Relaxed structures: Ba4Nb2O9

In Ba4Nb2O9, one Ba atom in 8 (site 3 of 3) was replaced by K, La or Pb. All runs used one cell of 30 atoms, in which the atoms and the lattice relaxed.

Ba4Nb2O9 (P63/m), relaxed in PBEsol (Quantum ESPRESSO):
{"group": "P6_3/m", "cell": {"a": 6.048, "c": 16.491}, "sites": [["Ba", "2a", 0, 0, 0.25], ["Ba", "2b", 0, 0, 0], ["Ba", "4f", "1/3", "2/3", 0.1362], ["Nb", "4f", "1/3", "2/3", 0.6593], ["O", "6h", 0.0422, 0.5707, 0.75], ["O", "12i", 0.1073, 0.3538, 0.609]]}

K substituting for Ba (site 3 of 3) in Ba4Nb2O9 (P63/m), 1 in 8, spin-polarized, relaxed in PBEsol (Quantum ESPRESSO):
{"group": "P-3", "cell": {"a": 6.052, "c": 16.368}, "sites": [["Ba", "1a", 0, 0, 0], ["Ba", "2c", 0, 0, 0.2598], ["Ba", "2d", "1/3", "2/3", 0.1384], ["Ba", "2d", "1/3", "2/3", 0.3777], ["K", "1b", 0, 0, 0.5], ["Nb", "2d", "1/3", "2/3", 0.6562], ["Nb", "2d", "1/3", "2/3", 0.8411], ["O", "6g", 0.0435, 0.5712, 0.7494], ["O", "6g", 0.106, 0.3551, 0.8913], ["O", "6g", 0.1077, 0.3527, 0.6088]]}

La substituting for Ba (site 3 of 3) in Ba4Nb2O9 (P63/m), 1 in 8, spin-polarized, relaxed in PBEsol (Quantum ESPRESSO):
{"group": "P-3", "cell": {"a": 6.055, "c": 15.813}, "sites": [["Ba", "1a", 0, 0, 0], ["Ba", "2c", 0, 0, 0.2553], ["Ba", "2d", "1/3", "2/3", 0.1438], ["Ba", "2d", "1/3", "2/3", 0.3887], ["La", "1b", 0, 0, 0.5], ["Nb", "2d", "1/3", "2/3", 0.6503], ["Nb", "2d", "1/3", "2/3", 0.8323], ["O", "6g", 0.0353, 0.5653, 0.7379], ["O", "6g", 0.111, 0.3522, 0.885], ["O", "6g", 0.117, 0.353, 0.5903]]}

Pb substituting for Ba (site 3 of 3) in Ba4Nb2O9 (P63/m), 1 in 8, relaxed in PBEsol (Quantum ESPRESSO):
{"group": "P-3", "cell": {"a": 6.048, "c": 16.057}, "sites": [["Ba", "1a", 0, 0, 0], ["Ba", "2c", 0, 0, 0.257], ["Ba", "2d", "1/3", "2/3", 0.143], ["Ba", "2d", "1/3", "2/3", 0.3829], ["Nb", "2d", "1/3", "2/3", 0.6518], ["Nb", "2d", "1/3", "2/3", 0.8365], ["O", "6g", 0.0423, 0.5699, 0.7426], ["O", "6g", 0.1076, 0.3533, 0.8876], ["O", "6g", 0.1099, 0.3535, 0.5987], ["Pb", "1b", 0, 0, 0.5]]}
